Relaxed structures: Pb2AlTaO6

In Pb2AlTaO6, every Al atom was replaced by Sc or In. Each began in the structure of Pb2AlTaO6, and the atoms and the lattice relaxed within its symmetry.

Pb2AlTaO6 (P4/mmm), relaxed in HSE06 (VASP):
{"group": "P4/mmm", "cell": {"a": 3.945, "c": 7.831}, "sites": [["Al", "1d", 0.5, 0.5, 0.5], ["O", "2e", 0, 0.5, 0.5], ["O", "2f", 0, 0.5, 0], ["O", "2h", 0.5, 0.5, 0.2531], ["Pb", "2g", 0, 0, 0.2847], ["Ta", "1c", 0.5, 0.5, 0]]}

Pb2ScTaO6 (P4/mmm), unstable to distortion according to a learned potential, relaxed in HSE06 (VASP):
{"group": "P4/mmm", "cell": {"a": 4.048, "c": 8.184}, "sites": [["O", "2e", 0, 0.5, 0.5], ["O", "2f", 0, 0.5, 0], ["O", "2h", 0.5, 0.5, 0.2386], ["Pb", "2g", 0, 0, 0.2804], ["Sc", "1d", 0.5, 0.5, 0.5], ["Ta", "1c", 0.5, 0.5, 0]]}

Pb2InTaO6 (P4/mmm), unstable to distortion according to a learned potential, relaxed in HSE06 (VASP):
{"group": "P4/mmm", "cell": {"a": 4.081, "c": 8.286}, "sites": [["In", "1d", 0.5, 0.5, 0.5], ["O", "2e", 0, 0.5, 0.5], ["O", "2f", 0, 0.5, 0], ["O", "2h", 0.5, 0.5, 0.2343], ["Pb", "2g", 0, 0, 0.2786], ["Ta", "1c", 0.5, 0.5, 0]]}

Pb2InTaO6 (P4/mmm), unstable to distortion according to a learned potential, relaxed in PBEsol (VASP):
{"group": "P4/mmm", "cell": {"a": 4.078, "c": 8.27}, "sites": [["In", "1d", 0.5, 0.5, 0.5], ["O", "2e", 0, 0.5, 0.5], ["O", "2f", 0, 0.5, 0], ["O", "2h", 0.5, 0.5, 0.2356], ["Pb", "2g", 0, 0, 0.2785], ["Ta", "1c", 0.5, 0.5, 0]]}

Pb2InTaO6 (P4/mmm), unstable to distortion according to a learned potential, relaxed in r2SCAN (VASP):
{"group": "P4/mmm", "cell": {"a": 4.09, "c": 8.297}, "sites": [["In", "1d", 0.5, 0.5, 0.5], ["O", "2e", 0, 0.5, 0.5], ["O", "2f", 0, 0.5, 0], ["O", "2h", 0.5, 0.5, 0.2349], ["Pb", "2g", 0, 0, 0.2783], ["Ta", "1c", 0.5, 0.5, 0]]}

Pb2ScTaO6 (P4/mmm), held on the lattice of Pb2AlTaO6, relaxed in HSE06 (VASP):
{"group": "P4/mmm", "cell": {"a": 3.945, "c": 7.831}, "sites": [["O", "2e", 0, 0.5, 0.5], ["O", "2f", 0, 0.5, 0], ["O", "2h", 0.5, 0.5, 0.2428], ["Pb", "2g", 0, 0, 0.2783], ["Sc", "1d", 0.5, 0.5, 0.5], ["Ta", "1c", 0.5, 0.5, 0]]}

Pb2ScTaO6 (P4/mmm), held on the lattice of Pb2AlTaO6, relaxed in PBEsol (VASP):
{"group": "P4/mmm", "cell": {"a": 3.946, "c": 7.815}, "sites": [["O", "2e", 0, 0.5, 0.5], ["O", "2f", 0, 0.5, 0], ["O", "2h", 0.5, 0.5, 0.2439], ["Pb", "2g", 0, 0, 0.2781], ["Sc", "1d", 0.5, 0.5, 0.5], ["Ta", "1c", 0.5, 0.5, 0]]}

Pb2ScTaO6 (P4/mmm), held on the lattice of Pb2AlTaO6, relaxed in r2SCAN (VASP):
{"group": "P4/mmm", "cell": {"a": 3.954, "c": 7.836}, "sites": [["O", "2e", 0, 0.5, 0.5], ["O", "2f", 0, 0.5, 0], ["O", "2h", 0.5, 0.5, 0.2432], ["Pb", "2g", 0, 0, 0.278], ["Sc", "1d", 0.5, 0.5, 0.5], ["Ta", "1c", 0.5, 0.5, 0]]}
